Relaxed structures: ZrTaTi6Si8

In ZrTaTi6Si8, every Zr atom was replaced by Nb or Hf. Each began in the structure of ZrTaTi6Si8, and the atoms and the lattice relaxed within its symmetry.

ZrTaTi6Si8 (Pmm2), unstable to distortion according to a learned potential, relaxed in PBE (CP2K):
{"group": "Pmm2", "cell": {"a": 3.643, "b": 7.635, "c": 8.801}, "sites": [["Si", "2g", 0, 0.247, 0.7813], ["Si", "2g", 0, 0.2511, 0.2689], ["Si", "2h", 0.5, 0.2388, 0.5303], ["Si", "2h", 0.5, 0.2496, 0.0224], ["Ta", "1c", 0.5, 0, 0.2711], ["Ti", "1a", 0, 0, 0.0232], ["Ti", "1a", 0, 0, 0.5261], ["Ti", "1b", 0, 0.5, 0.0239], ["Ti", "1c", 0.5, 0, 0.7795], ["Ti", "1d", 0.5, 0.5, 0.2663], ["Ti", "1d", 0.5, 0.5, 0.7836], ["Zr", "1b", 0, 0.5, 0.5264]]}

NbTaTi6Si8 (Pmm2), relaxed in PBEsol (VASP):
{"group": "Pmm2", "cell": {"a": 3.556, "b": 7.551, "c": 8.63}, "sites": [["Nb", "1b", 0, 0.5, 0.5261], ["Si", "2g", 0, 0.2494, 0.7792], ["Si", "2g", 0, 0.2542, 0.2704], ["Si", "2h", 0.5, 0.2454, 0.5304], ["Si", "2h", 0.5, 0.2504, 0.0217], ["Ta", "1c", 0.5, 0, 0.2746], ["Ti", "1a", 0, 0, 0.0233], ["Ti", "1a", 0, 0, 0.5274], ["Ti", "1b", 0, 0.5, 0.024], ["Ti", "1c", 0.5, 0, 0.7767], ["Ti", "1d", 0.5, 0.5, 0.273], ["Ti", "1d", 0.5, 0.5, 0.7774]]}

NbTaTi6Si8 (Pmm2), relaxed in PBE (CP2K):
{"group": "Pmm2", "cell": {"a": 3.585, "b": 7.576, "c": 8.869}, "sites": [["Nb", "1b", 0, 0.5, 0.5266], ["Si", "2g", 0, 0.2493, 0.7794], ["Si", "2g", 0, 0.2539, 0.2705], ["Si", "2h", 0.5, 0.2453, 0.529], ["Si", "2h", 0.5, 0.2502, 0.0219], ["Ta", "1c", 0.5, 0, 0.2749], ["Ti", "1a", 0, 0, 0.0241], ["Ti", "1a", 0, 0, 0.5271], ["Ti", "1b", 0, 0.5, 0.0242], ["Ti", "1c", 0.5, 0, 0.7766], ["Ti", "1d", 0.5, 0.5, 0.2741], ["Ti", "1d", 0.5, 0.5, 0.7769]]}

HfTaTi6Si8 (Pmm2), unstable to distortion according to a learned potential, relaxed in PBEsol (VASP):
{"group": "Pmm2", "cell": {"a": 3.613, "b": 7.596, "c": 8.543}, "sites": [["Hf", "1b", 0, 0.5, 0.5257], ["Si", "2g", 0, 0.2475, 0.7795], ["Si", "2g", 0, 0.252, 0.27], ["Si", "2h", 0.5, 0.241, 0.5306], ["Si", "2h", 0.5, 0.2497, 0.022], ["Ta", "1c", 0.5, 0, 0.2727], ["Ti", "1a", 0, 0, 0.0235], ["Ti", "1a", 0, 0, 0.5279], ["Ti", "1b", 0, 0.5, 0.0232], ["Ti", "1c", 0.5, 0, 0.7797], ["Ti", "1d", 0.5, 0.5, 0.2665], ["Ti", "1d", 0.5, 0.5, 0.7823]]}

HfTaTi6Si8 (Pmm2), unstable to distortion according to a learned potential, relaxed in PBE (CP2K):
{"group": "Pmm2", "cell": {"a": 3.638, "b": 7.612, "c": 8.807}, "sites": [["Hf", "1b", 0, 0.5, 0.5261], ["Si", "2g", 0, 0.2477, 0.7805], ["Si", "2g", 0, 0.2519, 0.2705], ["Si", "2h", 0.5, 0.2403, 0.5303], ["Si", "2h", 0.5, 0.2495, 0.0227], ["Ta", "1c", 0.5, 0, 0.2713], ["Ti", "1a", 0, 0, 0.0231], ["Ti", "1a", 0, 0, 0.5259], ["Ti", "1b", 0, 0.5, 0.0235], ["Ti", "1c", 0.5, 0, 0.7787], ["Ti", "1d", 0.5, 0.5, 0.2665], ["Ti", "1d", 0.5, 0.5, 0.783]]}
